Relaxed structures: Mn4GaC2As

In Mn4GaC2As, the spins of the Mn atoms were started parallel, alternating in sign from one plane of Mn to the next, or absent. Indices refer to the conventional cell of the ordered crystal (P-6m2). The atoms, the lattice and the sizes of the moments relaxed in each state.

Mn4GaC2As (P-6m2), spins ferromagnetic, relaxed in PBEsol (GPAW):
{"group": "P-6m2", "cell": {"a": 2.933, "c": 11.599}, "sites": [["As", "1d", "1/3", "2/3", 0.5], ["C", "2i", "2/3", "1/3", 0.2537], ["Ga", "1a", 0, 0, 0], ["Mn", "2g", 0, 0, 0.3439], ["Mn", "2h", "1/3", "2/3", 0.1707]]}

Mn4GaC2As (P-6m2), spins ferromagnetic, relaxed in BEEF-vdW (VASP):
{"group": "P-6m2", "cell": {"a": 2.982, "c": 11.814}, "sites": [["As", "1d", "1/3", "2/3", 0.5], ["C", "2i", "2/3", "1/3", 0.2544], ["Ga", "1a", 0, 0, 0], ["Mn", "2g", 0, 0, 0.3435], ["Mn", "2h", "1/3", "2/3", 0.1718]]}

Mn4GaC2As (P-6m2), spins ferromagnetic, relaxed in r2SCAN (VASP) (doubtful):
{"group": "P-6m2", "cell": {"a": 2.986, "c": 11.87}, "sites": [["As", "1d", "1/3", "2/3", 0.5], ["C", "2i", "2/3", "1/3", 0.2546], ["Ga", "1a", 0, 0, 0], ["Mn", "2g", 0, 0, 0.3438], ["Mn", "2h", "1/3", "2/3", 0.1701]]}

Mn4GaC2As (P-6m2), no spin, relaxed in PBEsol (GPAW):
{"group": "P-6m2", "cell": {"a": 2.93, "c": 11.493}, "sites": [["As", "1d", "1/3", "2/3", 0.5], ["C", "2i", "2/3", "1/3", 0.2534], ["Ga", "1a", 0, 0, 0], ["Mn", "2g", 0, 0, 0.3376], ["Mn", "2h", "1/3", "2/3", 0.1753]]}

Mn4GaC2As (P-6m2), no spin, relaxed in BEEF-vdW (VASP):
{"group": "P-6m2", "cell": {"a": 2.959, "c": 11.656}, "sites": [["As", "1d", "1/3", "2/3", 0.5], ["C", "2i", "2/3", "1/3", 0.2538], ["Ga", "1a", 0, 0, 0], ["Mn", "2g", 0, 0, 0.3375], ["Mn", "2h", "1/3", "2/3", 0.1762]]}

Mn4GaC2As (P-6m2), no spin, relaxed in r2SCAN (VASP):
{"group": "P-6m2", "cell": {"a": 2.935, "c": 11.532}, "sites": [["As", "1d", "1/3", "2/3", 0.5], ["C", "2i", "2/3", "1/3", 0.254], ["Ga", "1a", 0, 0, 0], ["Mn", "2g", 0, 0, 0.338], ["Mn", "2h", "1/3", "2/3", 0.1762]]}
